Relaxed structures: ZnSiN2

In ZnSiN2, every Zn atom was replaced by Mg or Cd. Each began in the structure of ZnSiN2, and the atoms and the lattice relaxed within its symmetry.

MgSiN2 (R3m), relaxed in PBE+D3(BJ) (VASP):
{"group": "R3m", "cell": {"a": 3.07, "c": 15.84}, "sites": [["Mg", "3a", 0, 0, 0.0647], ["N", "3a", 0, 0, 0.4498], ["N", "3a", 0, 0, 0.9296], ["Si", "3a", 0, 0, 0.5532]]}

CdSiN2 (R3m), relaxed in PBE+D3(BJ) (VASP):
{"group": "R3m", "cell": {"a": 3.133, "c": 17.223}, "sites": [["Cd", "3a", 0, 0, 0.0579], ["N", "3a", 0, 0, 0.4599], ["N", "3a", 0, 0, 0.925], ["Si", "3a", 0, 0, 0.5545]]}

CdSiN2 (R3m), held on the lattice of ZnSiN2, relaxed in PBE+D3(BJ) (VASP):
{"group": "R3m", "cell": {"a": 3.06, "c": 15.562}, "sites": [["Cd", "3a", 0, 0, 0.0573], ["N", "3a", 0, 0, 0.4575], ["N", "3a", 0, 0, 0.9236], ["Si", "3a", 0, 0, 0.5589]]}
